Relaxed structures from a DFT study of interstitial Mg in Sc2O3 (Ia-3)

They can include metastable forms and reference structures, such as a clean host or a free molecule. Learned potentials proposed many of the starting structures, and made any amorphous part.

A periodic cell (MgO96Sc64), relaxed in r2SCAN:
161
Lattice="-9.8336 -9.8336 0 -9.8336 0 -9.8336 0 -9.8336 -9.8336" pbc="T T T"
O -11.305 -11.174 -18.627
Mg -18.527 -18.526 -18.525
O -13.818 -13.36 -18.383
O -16.03 -15.674 -18.316
Sc -12.641 -14.732 -17.234
Sc -11.945 -9.834 -17.206
Sc -14.751 -12.305 -16.879
Sc -9.96 -7.256 -16.738
O -8.55 -8.854 -16.326
O -16.052 -13.832 -16.151
O -13.833 -16.152 -16.051
O -13.466 -10.776 -16.141
O -15.674 -18.316 -16.028
O -10.763 -11.224 -16.025
O -18.317 -16.029 -15.673
O -13.36 -13.465 -15.692
O -11.236 -8.521 -15.672
Sc -12.305 -16.88 -14.75
Sc -14.752 -14.752 -14.752
Sc -12.301 -11.945 -14.757
Sc -9.844 -9.843 -14.771
Sc -7.362 -7.718 -14.767
Sc -17.235 -12.641 -14.732
Sc -4.866 -9.837 -14.693
O -13.359 -18.383 -13.818
O -16.152 -16.051 -13.832
O -11.238 -13.462 -13.813
O -8.454 -11.128 -13.845
O -13.362 -8.558 -13.816
O -10.776 -16.142 -13.465
O -15.692 -13.36 -13.464
O -13.814 -11.238 -13.462
O -8.894 -8.442 -13.523
O -10.779 -6.319 -13.468
O -13.464 -15.693 -13.36
O -18.383 -13.819 -13.359
O -8.558 -13.817 -13.362
O -11.122 -10.761 -13.373
O -6.214 -8.9 -13.359
Sc -9.846 -12.297 -12.656
Sc -14.732 -17.234 -12.64
Sc -16.88 -14.751 -12.304
Sc -11.944 -14.757 -12.301
Sc -12.656 -9.846 -12.297
Sc -7.742 -9.845 -12.31
Sc -11.936 -4.945 -12.293
Sc -2.772 -9.978 -12.213
Sc -9.841 -7.393 -11.957
Sc -9.834 -17.206 -11.945
Sc -14.756 -12.302 -11.944
Sc -4.945 -12.293 -11.935
O -11.175 -18.627 -11.304
O -8.521 -15.672 -11.236
O -13.462 -13.814 -11.237
O -18.627 -11.305 -11.174
O -16.025 -10.763 -11.224
O -6.261 -10.775 -11.233
O -11.138 -8.918 -11.242
O -8.543 -5.894 -11.239
O -10.709 -3.68 -11.154
O -10.76 -13.373 -11.122
O -8.919 -11.243 -11.137
O -13.845 -8.454 -11.127
O -3.992 -8.455 -11.104
O -5.855 -6.316 -11.133
O -11.224 -16.025 -10.763
O -16.142 -13.465 -10.775
O -6.319 -13.468 -10.778
O -13.373 -11.123 -10.76
O -8.452 -8.565 -10.796
O -11.233 -6.262 -10.774
O -3.68 -11.155 -10.708
Sc -7.256 -16.739 -9.96
Sc -12.213 -2.771 -9.978
Sc -4.929 -4.931 -9.853
Sc -9.843 -14.771 -9.844
Sc -12.297 -12.656 -9.845
Sc -7.393 -11.957 -9.84
Sc -17.207 -11.946 -9.834
Sc -14.771 -9.844 -9.843
Sc -9.849 -9.848 -9.848
Sc -4.952 -9.835 -9.833
Sc -12.31 -7.742 -9.844
Sc -2.467 -7.724 -9.843
Sc -7.377 -7.04 -9.85
Sc -9.834 -4.953 -9.834
Sc -14.693 -4.865 -9.836
O -8.441 -13.523 -8.893
O -11.243 -11.138 -8.918
O -16.326 -8.55 -8.853
O -6.339 -8.549 -8.88
O -13.36 -6.214 -8.9
O -3.529 -6.211 -8.906
O -8.438 -3.622 -8.884
O -13.817 -13.363 -8.557
O -10.796 -8.453 -8.564
O -0.872 -8.486 -8.555
O -8.854 -16.326 -8.55
O -11.128 -13.846 -8.453
O -15.672 -11.236 -8.52
O -5.893 -11.24 -8.543
O -8.565 -10.797 -8.452
O -8.881 -6.339 -8.549
O -6.207 -5.857 -8.453
O -11.104 -3.992 -8.455
O -8.556 -0.872 -8.486
O -13.523 -8.894 -8.44
O -3.622 -8.885 -8.437
Sc -9.845 -12.31 -7.742
Sc -14.768 -7.363 -7.718
Sc -4.93 -7.386 -7.732
Sc -9.844 -2.467 -7.724
Sc -7.718 -14.768 -7.362
Sc -11.957 -9.84 -7.392
Sc -7.04 -9.849 -7.377
Sc -7.732 -4.93 -7.385
Sc -2.844 -4.917 -7.393
Sc -16.739 -9.96 -7.255
Sc -9.849 -7.377 -7.039
Sc -4.896 -2.498 -7.013
O -10.775 -11.233 -6.261
O -13.469 -10.779 -6.318
O -8.549 -8.881 -6.338
O -11.134 -5.855 -6.316
O -1.344 -5.788 -6.267
O -6.214 -3.997 -6.317
O -8.901 -13.36 -6.213
O -5.857 -8.453 -6.206
O -3.997 -6.319 -6.214
O -8.907 -3.529 -6.211
O -6.316 -11.134 -5.854
O -11.24 -8.543 -5.892
O -8.454 -6.207 -5.857
O -3.537 -3.643 -5.871
O -6.267 -1.344 -5.788
Sc -9.835 -9.834 -4.952
Sc -12.293 -11.936 -4.945
Sc -4.931 -9.853 -4.928
Sc -7.386 -7.732 -4.929
Sc -2.498 -7.014 -4.894
Sc -9.853 -4.929 -4.931
Sc -4.926 -4.926 -4.925
Sc -0.003 -4.859 -4.865
Sc -7.394 -2.844 -4.917
O -8.455 -11.105 -3.992
O -6.318 -6.214 -3.996
O -1.436 -3.619 -3.977
O -11.155 -10.709 -3.68
O -8.885 -8.438 -3.621
O -5.872 -3.536 -3.642
O -3.977 -1.436 -3.618
O -6.211 -8.907 -3.528
O -3.643 -5.872 -3.536
Sc -9.979 -12.213 -2.771
Sc -4.917 -7.394 -2.843
Sc -7.724 -9.844 -2.466
Sc -7.013 -4.895 -2.497
O -3.619 -3.977 -1.435
O -5.788 -6.267 -1.343
O -8.487 -8.556 -0.872
Sc -0.353 -0.353 -0.354

A periodic cell (MgO96Sc64, charge -2, atomic moments summing to 1.3 μB), relaxed in r2SCAN:
161
Lattice="-9.8336 -9.8336 0 -9.8336 0 -9.8336 0 -9.8336 -9.8336" pbc="T T T"
O -11.299 -11.188 -18.617
Mg -18.507 -18.484 -18.462
O -13.799 -13.334 -18.371
O -16.006 -15.682 -18.325
Sc -12.638 -14.723 -17.232
Sc -11.941 -9.835 -17.209
Sc -14.753 -12.299 -16.877
O -8.546 -8.859 -16.31
O -16.047 -13.833 -16.152
O -13.456 -10.787 -16.152
O -15.666 -18.311 -16.007
O -13.829 -16.145 -16.043
O -10.753 -11.21 -16.019
O -18.34 -16.016 -15.683
O -13.359 -13.464 -15.684
O -11.255 -8.494 -15.686
Sc -9.852 -14.758 -14.754
Sc -12.297 -11.937 -14.756
Sc -9.835 -9.804 -14.79
Sc -7.39 -7.708 -14.787
Sc -12.304 -16.873 -14.741
Sc -14.758 -14.748 -14.745
Sc -17.245 -12.617 -14.72
Sc -4.863 -9.833 -14.68
Sc -9.83 -4.851 -14.672
O -13.357 -18.376 -13.808
O -16.161 -16.046 -13.837
O -11.234 -13.451 -13.813
O -8.452 -11.114 -13.845
O -13.376 -8.56 -13.803
O -10.778 -16.134 -13.471
O -15.691 -13.357 -13.468
O -13.805 -11.239 -13.469
O -8.898 -8.426 -13.511
O -13.47 -15.689 -13.355
O -8.56 -13.805 -13.355
O -11.117 -10.748 -13.375
O -6.219 -8.893 -13.357
O -10.779 -6.315 -13.428
O -18.378 -13.791 -13.331
Sc -14.732 -17.236 -12.624
Sc -9.851 -12.291 -12.643
Sc -16.881 -14.743 -12.302
Sc -11.944 -14.745 -12.291
Sc -12.649 -9.841 -12.289
Sc -7.742 -9.833 -12.31
Sc -11.944 -4.938 -12.28
Sc -2.766 -9.971 -12.185
Sc -9.843 -17.204 -11.94
Sc -14.756 -12.292 -11.945
Sc -4.944 -12.28 -11.924
Sc -9.844 -7.383 -11.938
O -11.193 -18.611 -11.292
O -8.504 -15.703 -11.243
O -13.469 -13.803 -11.24
O -18.624 -11.286 -11.155
O -16.026 -10.796 -11.228
O -6.264 -10.756 -11.231
O -11.121 -8.915 -11.233
O -8.548 -5.884 -11.231
O -10.766 -13.371 -11.115
O -8.919 -11.231 -11.132
O -13.785 -8.433 -11.121
O -4 -8.444 -11.093
O -5.873 -6.312 -11.136
O -10.695 -3.676 -11.142
O -11.231 -16.016 -10.796
O -16.16 -13.463 -10.782
O -6.323 -13.434 -10.769
O -13.378 -11.108 -10.769
O -8.448 -8.558 -10.788
O -11.231 -6.252 -10.752
O -3.688 -11.144 -10.689
Sc -12.199 -2.755 -9.985
Sc -14.837 -9.768 -9.881
Sc -4.946 -4.913 -9.855
Sc -9.865 -14.849 -9.763
Sc -4.861 -14.676 -9.822
Sc -12.297 -12.636 -9.846
Sc -7.397 -11.951 -9.834
Sc -17.206 -11.943 -9.828
Sc -9.847 -9.839 -9.837
Sc -4.946 -9.808 -9.837
Sc -12.307 -7.732 -9.829
Sc -2.414 -7.685 -9.767
Sc -7.384 -7.028 -9.846
Sc -9.838 -4.947 -9.823
O -3.62 -6.21 -8.958
O -8.44 -13.526 -8.879
O -11.244 -11.113 -8.914
O -6.348 -8.54 -8.884
O -13.353 -6.198 -8.887
O -8.435 -3.623 -8.875
O -16.342 -8.564 -8.785
O -8.796 -16.357 -8.553
O -13.812 -13.369 -8.562
O -0.845 -8.576 -8.566
O -10.793 -8.446 -8.551
O -15.674 -11.24 -8.517
O -5.893 -11.231 -8.544
O -8.891 -6.339 -8.539
O -6.235 -5.845 -8.451
O -8.548 -0.877 -8.464
O -11.124 -13.784 -8.441
O -8.564 -10.789 -8.449
O -13.529 -8.879 -8.436
O -3.621 -8.876 -8.42
O -11.098 -3.991 -8.445
Sc -9.839 -12.307 -7.728
Sc -14.77 -7.359 -7.705
Sc -4.94 -7.374 -7.743
Sc -9.838 -2.458 -7.721
Sc -7.705 -14.788 -7.378
Sc -11.964 -9.835 -7.386
Sc -7.037 -9.846 -7.378
Sc -2.795 -4.986 -7.439
Sc -7.739 -4.926 -7.375
Sc -16.735 -9.972 -7.24
Sc -9.854 -7.376 -7.027
Sc -0.244 -7.164 -6.983
Sc -4.878 -2.513 -7.015
O -10.774 -11.224 -6.253
O -13.468 -10.776 -6.314
O -8.551 -8.878 -6.338
O -11.134 -5.846 -6.311
O -6.218 -3.999 -6.31
O -8.892 -13.35 -6.198
O -5.861 -8.452 -6.229
O -4.002 -6.33 -6.22
O -8.905 -3.521 -6.2
O -1.371 -5.707 -6.138
O -6.316 -11.134 -5.865
O -11.242 -8.537 -5.884
O -8.459 -6.204 -5.854
O -3.531 -3.646 -5.866
O -6.249 -1.35 -5.769
Sc -12.293 -11.942 -4.941
Sc -9.823 -9.835 -4.933
Sc -4.919 -9.847 -4.945
Sc -7.382 -7.739 -4.931
Sc -2.514 -7 -4.859
Sc -4.908 -4.932 -4.917
Sc -7.385 -2.838 -4.905
O -8.455 -11.087 -3.981
O -6.334 -6.222 -3.993
O -1.435 -3.6 -3.945
O -11.16 -10.688 -3.679
O -6.218 -8.958 -3.615
O -8.882 -8.416 -3.613
O -5.866 -3.532 -3.634
O -3.974 -1.431 -3.607
O -3.652 -5.865 -3.518
Sc -9.979 -12.18 -2.752
Sc -4.998 -7.44 -2.789
Sc -7.009 -4.886 -2.482
Sc -7.693 -9.764 -2.398
O -5.719 -6.149 -1.353
O -3.612 -3.949 -1.427
O -8.579 -8.584 -0.817
Sc -0.34 -0.319 -0.327
Sc -7.189 -6.99 -0.222

A periodic cell (MgO96Sc64, charge -4), relaxed in r2SCAN:
161
Lattice="-9.8336 -9.8336 0 -9.8336 0 -9.8336 0 -9.8336 -9.8336" pbc="T T T"
O -11.271 -11.201 -18.6
Mg -18.416 -18.487 -18.466
O -13.818 -13.358 -18.367
O -15.997 -15.653 -18.312
Sc -12.62 -14.729 -17.239
Sc -11.936 -9.846 -17.198
Sc -14.743 -12.306 -16.867
O -8.529 -8.772 -16.371
O -16.043 -13.824 -16.143
O -13.486 -10.778 -16.131
O -15.678 -18.343 -16.021
O -13.846 -16.16 -16.048
O -10.844 -11.244 -16.007
O -18.323 -15.988 -15.689
O -13.357 -13.471 -15.684
O -11.24 -8.506 -15.716
Sc -9.69 -9.922 -14.911
Sc -14.749 -14.761 -14.751
Sc -14.753 -9.848 -14.758
Sc -7.385 -7.699 -14.809
Sc -12.31 -16.879 -14.749
Sc -19.648 -14.696 -14.682
Sc -17.228 -12.635 -14.72
Sc -12.293 -11.944 -14.734
O -13.326 -18.369 -13.799
O -16.158 -16.042 -13.846
O -11.243 -13.479 -13.807
O -13.353 -8.563 -13.808
O -8.434 -11.137 -13.724
O -10.793 -16.176 -13.477
O -15.675 -13.354 -13.467
O -13.826 -11.229 -13.451
O -8.863 -8.444 -13.534
O -13.473 -15.685 -13.364
O -8.572 -13.816 -13.377
O -11.123 -10.797 -13.351
O -6.195 -8.894 -13.353
O -10.758 -6.32 -13.428
O -18.36 -13.796 -13.335
Sc -14.718 -17.25 -12.618
Sc -9.85 -12.308 -12.617
Sc -16.875 -14.755 -12.313
Sc -11.95 -14.749 -12.294
Sc -12.638 -9.854 -12.298
Sc -7.724 -9.84 -12.305
Sc -11.921 -4.946 -12.283
Sc -2.744 -9.963 -12.167
Sc -9.827 -7.404 -11.962
Sc -9.829 -17.2 -11.947
Sc -14.757 -12.29 -11.937
Sc -4.938 -12.293 -11.949
O -11.141 -18.621 -11.27
O -8.522 -15.677 -11.247
O -13.483 -13.799 -11.249
O -18.606 -11.295 -11.201
O -6.253 -10.779 -11.22
O -16.015 -10.745 -11.213
O -11.129 -8.921 -11.237
O -8.541 -5.896 -11.239
O -10.801 -13.371 -11.102
O -8.921 -11.25 -11.089
O -4.007 -8.469 -11.104
O -13.838 -8.446 -11.116
O -5.879 -6.311 -11.144
O -10.682 -3.69 -11.149
O -11.237 -16.023 -10.848
O -16.164 -13.45 -10.808
O -6.31 -13.467 -10.768
O -13.374 -11.112 -10.755
O -8.448 -8.562 -10.786
O -11.229 -6.268 -10.762
O -3.674 -11.16 -10.678
Sc -7.237 -16.717 -9.99
Sc -12.169 -2.759 -9.962
Sc -12.297 -12.64 -9.838
Sc -7.39 -11.971 -9.828
Sc -17.2 -11.933 -9.837
Sc -14.797 -9.831 -9.799
Sc -9.836 -9.843 -9.841
Sc -4.92 -9.815 -9.84
Sc -12.307 -7.742 -9.84
Sc -7.379 -7.033 -9.85
Sc -14.671 -4.863 -9.833
Sc -9.842 -4.936 -9.801
Sc -4.96 -4.907 -9.846
Sc -9.946 -14.895 -9.698
Sc -2.328 -7.643 -9.685
O -3.681 -6.231 -9.008
O -8.443 -13.531 -8.862
O -11.239 -11.097 -8.923
O -6.341 -8.553 -8.88
O -16.275 -8.524 -8.897
O -13.349 -6.221 -8.897
O -8.414 -3.611 -8.883
O -8.741 -16.355 -8.562
O -13.81 -13.385 -8.574
O -0.77 -8.63 -8.582
O -10.786 -8.439 -8.56
O -8.543 -0.815 -8.627
O -15.676 -11.256 -8.497
O -5.889 -11.244 -8.527
O -8.892 -6.349 -8.545
O -6.246 -5.861 -8.459
O -11.11 -4.032 -8.46
O -11.133 -13.719 -8.421
O -8.55 -10.781 -8.445
O -13.506 -8.896 -8.433
O -3.604 -8.885 -8.412
Sc -4.93 -7.381 -7.75
Sc -9.828 -12.297 -7.734
Sc -14.795 -7.397 -7.713
Sc -9.684 -2.35 -7.63
Sc -2.742 -5.071 -7.503
Sc -7.7 -14.768 -7.359
Sc -7.024 -9.852 -7.376
Sc -11.935 -9.838 -7.386
Sc -7.753 -4.94 -7.379
Sc -7.029 -0.314 -7.125
Sc -9.847 -7.381 -7.028
Sc -0.27 -7.165 -7.038
Sc -4.847 -2.528 -7
O -10.747 -11.223 -6.251
O -13.41 -10.774 -6.322
O -8.541 -8.895 -6.343
O -11.142 -5.885 -6.314
O -6.228 -4.006 -6.338
O -8.882 -13.332 -6.194
O -5.855 -8.461 -6.204
O -3.988 -6.344 -6.233
O -8.999 -3.685 -6.224
O -1.361 -5.695 -6.11
O -11.229 -8.546 -5.887
O -6.312 -11.129 -5.843
O -8.45 -6.254 -5.846
O -3.527 -3.64 -5.844
O -6.086 -1.391 -5.682
Sc -7.497 -2.751 -5.057
Sc -12.286 -11.946 -4.939
Sc -14.669 -9.823 -4.864
Sc -9.824 -9.836 -4.945
Sc -7.371 -7.744 -4.926
Sc -2.469 -7.015 -4.899
Sc -9.853 -4.959 -4.905
Sc -4.914 -4.894 -4.942
O -8.437 -11.09 -3.998
O -6.31 -6.223 -4.003
O -1.421 -3.605 -3.941
O -11.137 -10.686 -3.674
O -8.871 -8.434 -3.626
O -5.842 -3.545 -3.634
O -3.934 -1.421 -3.592
O -6.196 -8.903 -3.519
O -3.627 -5.872 -3.539
Sc -9.985 -12.193 -2.752
Sc -4.896 -7.38 -2.844
Sc -7.718 -9.831 -2.453
Sc -7.021 -4.865 -2.528
O -5.753 -6.235 -1.363
O -3.599 -3.974 -1.428
O -8.452 -8.542 -0.884
Sc -0.312 -0.335 -0.304

A periodic cell (MgO96Sc64, charge -3, atomic moments summing to 0.6 μB), relaxed in r2SCAN:
161
Lattice="-9.8336 -9.8336 0 -9.8336 0 -9.8336 0 -9.8336 -9.8336" pbc="T T T"
O -11.291 -11.206 -18.605
Mg -18.446 -18.508 -18.457
O -13.82 -13.364 -18.373
O -16 -15.668 -18.312
Sc -12.631 -14.733 -17.239
Sc -11.937 -9.843 -17.203
Sc -14.745 -12.307 -16.872
O -8.536 -8.825 -16.34
O -13.843 -16.159 -16.051
O -16.043 -13.828 -16.148
O -13.473 -10.782 -16.133
O -15.676 -18.34 -16.022
O -10.795 -11.231 -16.013
O -18.33 -16.005 -15.693
O -13.353 -13.47 -15.689
O -11.243 -8.503 -15.702
Sc -9.765 -9.856 -14.853
Sc -7.388 -7.705 -14.804
Sc -12.309 -16.877 -14.749
Sc -14.749 -14.759 -14.749
Sc -17.231 -12.636 -14.723
Sc -12.292 -11.94 -14.745
Sc -9.817 -4.867 -14.681
O -13.335 -18.372 -13.806
O -16.16 -16.045 -13.85
O -11.237 -13.465 -13.817
O -8.444 -11.128 -13.789
O -13.359 -8.56 -13.806
O -10.783 -16.161 -13.484
O -15.679 -13.356 -13.468
O -13.819 -11.233 -13.456
O -8.881 -8.44 -13.526
O -13.471 -15.69 -13.364
O -8.567 -13.814 -13.368
O -11.122 -10.767 -13.366
O -6.206 -8.898 -13.357
O -10.766 -6.322 -13.423
O -18.366 -13.797 -13.335
Sc -14.723 -17.249 -12.619
Sc -9.855 -12.304 -12.629
Sc -16.878 -14.754 -12.313
Sc -11.949 -14.744 -12.297
Sc -12.65 -9.85 -12.294
Sc -7.731 -9.846 -12.312
Sc -11.926 -4.944 -12.284
Sc -2.751 -9.962 -12.172
Sc -9.833 -17.201 -11.95
Sc -9.836 -7.4 -11.951
Sc -14.758 -12.294 -11.94
Sc -4.943 -12.293 -11.945
O -11.148 -18.621 -11.274
O -13.484 -13.8 -11.251
O -8.521 -15.688 -11.241
O -18.616 -11.296 -11.189
O -6.261 -10.784 -11.228
O -16.021 -10.749 -11.214
O -11.136 -8.919 -11.236
O -8.548 -5.893 -11.235
O -10.798 -13.367 -11.112
O -8.92 -11.246 -11.113
O -4.012 -8.472 -11.108
O -13.847 -8.448 -11.116
O -5.884 -6.313 -11.144
O -10.692 -3.686 -11.145
O -11.241 -16.022 -10.851
O -16.17 -13.451 -10.804
O -6.314 -13.471 -10.772
O -13.379 -11.111 -10.756
O -8.447 -8.566 -10.793
O -11.232 -6.264 -10.756
O -3.681 -11.164 -10.689
Sc -7.248 -16.74 -9.98
Sc -12.188 -2.763 -9.972
Sc -7.381 -7.035 -9.851
Sc -12.296 -12.64 -9.843
Sc -7.396 -11.975 -9.831
Sc -17.205 -11.936 -9.837
Sc -14.791 -9.84 -9.81
Sc -9.841 -9.846 -9.844
Sc -4.925 -9.816 -9.844
Sc -12.311 -7.746 -9.838
Sc -14.683 -4.869 -9.834
Sc -9.841 -4.945 -9.812
Sc -4.959 -4.91 -9.849
Sc -9.947 -14.897 -9.701
Sc -2.337 -7.641 -9.69
O -3.682 -6.233 -9.003
O -8.444 -13.538 -8.864
O -11.241 -11.098 -8.924
O -16.297 -8.553 -8.862
O -6.342 -8.553 -8.882
O -13.353 -6.222 -8.899
O -8.423 -3.618 -8.88
O -8.749 -16.369 -8.557
O -13.811 -13.384 -8.573
O -0.783 -8.634 -8.577
O -10.788 -8.441 -8.561
O -8.558 -0.852 -8.574
O -15.675 -11.261 -8.501
O -5.893 -11.247 -8.533
O -8.555 -10.786 -8.453
O -8.894 -6.347 -8.545
O -6.249 -5.86 -8.456
O -11.137 -13.724 -8.428
O -13.512 -8.898 -8.434
O -3.607 -8.888 -8.415
O -11.096 -4.009 -8.445
Sc -9.832 -12.303 -7.735
Sc -14.787 -7.391 -7.713
Sc -4.932 -7.384 -7.749
Sc -9.765 -2.413 -7.682
Sc -2.746 -5.067 -7.5
Sc -7.701 -14.773 -7.359
Sc -7.029 -9.854 -7.379
Sc -11.941 -9.841 -7.387
Sc -7.748 -4.94 -7.379
Sc -6.97 -0.257 -7.163
Sc -9.849 -7.381 -7.03
Sc -0.28 -7.156 -7.041
Sc -4.842 -2.532 -7.006
O -10.754 -11.223 -6.252
O -13.425 -10.777 -6.32
O -8.545 -8.89 -6.343
O -11.138 -5.87 -6.318
O -6.222 -4.003 -6.335
O -8.885 -13.341 -6.195
O -5.859 -8.463 -6.205
O -3.996 -6.342 -6.229
O -8.959 -3.622 -6.211
O -1.367 -5.697 -6.108
O -11.232 -8.543 -5.889
O -6.312 -11.131 -5.848
O -8.452 -6.237 -5.849
O -3.529 -3.642 -5.844
O -6.13 -1.38 -5.705
Sc -7.437 -2.8 -4.986
Sc -12.287 -11.948 -4.939
Sc -14.673 -9.829 -4.854
Sc -9.829 -9.836 -4.944
Sc -4.922 -9.849 -4.928
Sc -7.376 -7.742 -4.927
Sc -2.48 -7.006 -4.893
Sc -9.855 -4.945 -4.917
Sc -4.909 -4.906 -4.944
O -8.443 -11.093 -3.995
O -6.314 -6.22 -4
O -1.424 -3.606 -3.941
O -11.142 -10.692 -3.672
O -8.875 -8.435 -3.624
O -5.868 -3.538 -3.643
O -3.947 -1.427 -3.597
O -6.201 -8.905 -3.522
O -3.634 -5.868 -3.536
Sc -9.984 -12.198 -2.755
Sc -4.905 -7.383 -2.844
Sc -7.722 -9.834 -2.455
Sc -7.025 -4.883 -2.509
O -5.766 -6.249 -1.356
O -3.609 -3.977 -1.431
O -8.463 -8.556 -0.873
Sc -0.324 -0.336 -0.311

A periodic cell (MgO96Sc64, charge -1, atomic moments summing to 0.8 μB), relaxed in r2SCAN:
161
Lattice="-9.8336 -9.8336 0 -9.8336 0 -9.8336 0 -9.8336 -9.8336" pbc="T T T"
O -11.309 -11.176 -18.628
Mg -18.529 -18.53 -18.528
O -13.814 -13.352 -18.385
O -16.025 -15.669 -18.31
Sc -12.644 -14.734 -17.236
Sc -11.945 -9.833 -17.208
Sc -14.753 -12.301 -16.876
Sc -9.959 -7.252 -16.737
O -8.554 -8.849 -16.328
O -16.051 -13.829 -16.151
O -13.467 -10.772 -16.145
O -15.67 -18.31 -16.02
O -13.832 -16.152 -16.049
O -10.761 -11.22 -16.026
O -18.311 -16.023 -15.669
O -13.362 -13.466 -15.694
O -11.241 -8.52 -15.674
Sc -14.754 -14.752 -14.751
Sc -12.302 -11.943 -14.76
Sc -9.842 -9.84 -14.772
Sc -7.366 -7.722 -14.766
Sc -12.303 -16.877 -14.749
Sc -17.238 -12.641 -14.733
Sc -4.864 -9.836 -14.686
O -13.351 -18.387 -13.811
O -16.154 -16.048 -13.828
O -11.244 -13.462 -13.813
O -8.453 -11.126 -13.846
O -13.362 -8.559 -13.818
O -10.773 -16.144 -13.464
O -15.697 -13.36 -13.466
O -13.817 -11.241 -13.463
O -8.901 -8.44 -13.52
O -10.777 -6.318 -13.468
O -13.468 -15.695 -13.36
O -8.561 -13.819 -13.359
O -11.125 -10.758 -13.375
O -6.212 -8.901 -13.353
O -18.389 -13.812 -13.35
Sc -9.848 -12.294 -12.657
Sc -14.735 -17.235 -12.64
Sc -16.879 -14.75 -12.3
Sc -11.944 -14.76 -12.3
Sc -12.661 -9.846 -12.295
Sc -7.745 -9.842 -12.311
Sc -11.932 -4.947 -12.291
Sc -2.776 -9.98 -12.208
Sc -9.843 -7.393 -11.952
Sc -9.835 -17.209 -11.943
Sc -14.761 -12.301 -11.942
Sc -4.949 -12.292 -11.929
O -11.178 -18.629 -11.307
O -8.523 -15.676 -11.237
O -13.464 -13.815 -11.239
O -18.631 -11.307 -11.174
O -16.028 -10.76 -11.221
O -6.262 -10.773 -11.235
O -11.139 -8.919 -11.241
O -8.546 -5.892 -11.239
O -10.704 -3.682 -11.153
O -10.76 -13.375 -11.121
O -8.921 -11.243 -11.135
O -13.849 -8.453 -11.124
O -3.996 -8.457 -11.102
O -5.854 -6.318 -11.131
O -11.224 -16.026 -10.759
O -16.146 -13.465 -10.771
O -6.322 -13.469 -10.774
O -13.375 -11.123 -10.759
O -8.452 -8.565 -10.793
O -11.237 -6.261 -10.773
O -3.684 -11.155 -10.701
Sc -7.252 -16.739 -9.956
Sc -12.211 -2.773 -9.979
Sc -4.931 -4.931 -9.853
Sc -9.841 -14.772 -9.84
Sc -12.298 -12.659 -9.844
Sc -7.393 -11.952 -9.84
Sc -17.21 -11.944 -9.832
Sc -14.774 -9.841 -9.837
Sc -9.849 -9.846 -9.845
Sc -4.957 -9.832 -9.833
Sc -12.314 -7.743 -9.842
Sc -2.471 -7.728 -9.843
Sc -7.379 -7.038 -9.848
Sc -9.836 -4.955 -9.832
Sc -14.69 -4.863 -9.835
O -8.441 -13.52 -8.897
O -11.245 -11.137 -8.918
O -6.343 -8.548 -8.879
O -13.358 -6.212 -8.9
O -3.526 -6.207 -8.904
O -8.438 -3.624 -8.885
O -16.337 -8.552 -8.847
O -8.851 -16.328 -8.552
O -13.822 -13.361 -8.556
O -10.796 -8.451 -8.564
O -0.875 -8.484 -8.557
O -11.127 -13.846 -8.45
O -15.677 -11.238 -8.518
O -5.893 -11.238 -8.543
O -8.883 -6.341 -8.548
O -6.208 -5.855 -8.451
O -11.106 -3.994 -8.455
O -8.562 -0.875 -8.483
O -8.567 -10.794 -8.449
O -13.522 -8.898 -8.439
O -3.627 -8.886 -8.435
Sc -9.844 -12.312 -7.742
Sc -14.771 -7.366 -7.72
Sc -4.931 -7.384 -7.734
Sc -9.845 -2.467 -7.727
Sc -7.724 -14.768 -7.364
Sc -11.955 -9.84 -7.391
Sc -7.04 -9.848 -7.376
Sc -7.737 -4.929 -7.384
Sc -2.847 -4.912 -7.388
Sc -16.74 -9.958 -7.248
Sc -9.85 -7.377 -7.037
Sc -4.899 -2.495 -7.007
O -10.775 -11.234 -6.26
O -13.47 -10.775 -6.318
O -8.55 -8.879 -6.339
O -11.134 -5.854 -6.317
O -1.343 -5.78 -6.265
O -6.216 -3.998 -6.317
O -8.905 -13.358 -6.21
O -5.857 -8.451 -6.204
O -4 -6.318 -6.212
O -8.909 -3.528 -6.207
O -6.321 -11.132 -5.852
O -11.242 -8.544 -5.891
O -8.452 -6.206 -5.854
O -3.538 -3.639 -5.865
O -6.266 -1.341 -5.778
Sc -9.834 -9.834 -4.954
Sc -12.293 -11.931 -4.946
Sc -4.933 -9.855 -4.928
Sc -7.387 -7.735 -4.928
Sc -2.496 -7.009 -4.896
Sc -9.857 -4.928 -4.93
Sc -4.927 -4.924 -4.922
Sc -0.005 -4.855 -4.862
Sc -7.394 -2.845 -4.912
O -8.458 -11.104 -3.992
O -6.321 -6.214 -3.996
O -1.441 -3.616 -3.975
O -11.157 -10.702 -3.681
O -8.888 -8.437 -3.624
O -5.868 -3.535 -3.638
O -3.977 -1.439 -3.615
O -6.21 -8.906 -3.524
O -3.641 -5.866 -3.534
Sc -9.983 -12.209 -2.772
Sc -4.914 -7.391 -2.844
Sc -7.729 -9.844 -2.468
Sc -7.011 -4.896 -2.493
O -3.618 -3.976 -1.437
O -5.781 -6.264 -1.34
O -8.486 -8.559 -0.874
Sc -0.357 -0.355 -0.354
